Relaxed structures: Ir2P

In Ir2P, one P atom in 8 was replaced by As, Sb or Te. All runs used one cell of 24 atoms, in which the atoms and the lattice relaxed.

Ir2P (Fm-3m), relaxed in r2SCAN (VASP):
{"group": "Fm-3m", "cell": {"a": 5.557}, "sites": [["Ir", "8c", 0.25, 0.25, 0.25], ["P", "4a", 0, 0, 0]]}

As substituting for P in Ir2P (Fm-3m), 1 in 8, relaxed in r2SCAN (VASP):
{"group": "Fm-3m", "cell": {"a": 11.161}, "sites": [["As", "4a", 0, 0, 0], ["Ir", "32f", 0.1245, 0.1245, 0.3755], ["Ir", "32f", 0.1274, 0.1274, 0.1274], ["P", "4b", 0, 0, 0.5], ["P", "24d", 0, 0.25, 0.25]]}

As substituting for P in Ir2P (Fm-3m), 1 in 8, relaxed in PBE (GPAW):
{"group": "Fm-3m", "cell": {"a": 11.225}, "sites": [["As", "4a", 0, 0, 0], ["Ir", "32f", 0.1245, 0.1245, 0.3755], ["Ir", "32f", 0.1276, 0.1276, 0.1276], ["P", "4b", 0, 0, 0.5], ["P", "24d", 0, 0.25, 0.25]]}

Sb substituting for P in Ir2P (Fm-3m), 1 in 8, relaxed in r2SCAN (VASP):
{"group": "Fm-3m", "cell": {"a": 11.243}, "sites": [["Ir", "32f", 0.1236, 0.1236, 0.3764], ["Ir", "32f", 0.1312, 0.1312, 0.1312], ["P", "4b", 0, 0, 0.5], ["P", "24d", 0, 0.25, 0.25], ["Sb", "4a", 0, 0, 0]]}

Sb substituting for P in Ir2P (Fm-3m), 1 in 8, relaxed in PBE (GPAW):
{"group": "Fm-3m", "cell": {"a": 11.304}, "sites": [["Ir", "32f", 0.1236, 0.1236, 0.3764], ["Ir", "32f", 0.1313, 0.1313, 0.1313], ["P", "4b", 0, 0, 0.5], ["P", "24d", 0, 0.25, 0.25], ["Sb", "4a", 0, 0, 0]]}

Te substituting for P in Ir2P (Fm-3m), 1 in 8, relaxed in r2SCAN (VASP):
{"group": "Fm-3m", "cell": {"a": 11.241}, "sites": [["Ir", "32f", 0.1239, 0.1239, 0.3761], ["Ir", "32f", 0.1305, 0.1305, 0.1305], ["P", "4b", 0, 0, 0.5], ["P", "24d", 0, 0.25, 0.25], ["Te", "4a", 0, 0, 0]]}

Te substituting for P in Ir2P (Fm-3m), 1 in 8, relaxed in PBE (GPAW):
{"group": "Fm-3m", "cell": {"a": 11.301}, "sites": [["Ir", "32f", 0.1239, 0.1239, 0.3761], ["Ir", "32f", 0.1306, 0.1306, 0.1306], ["P", "4b", 0, 0, 0.5], ["P", "24d", 0, 0.25, 0.25], ["Te", "4a", 0, 0, 0]]}
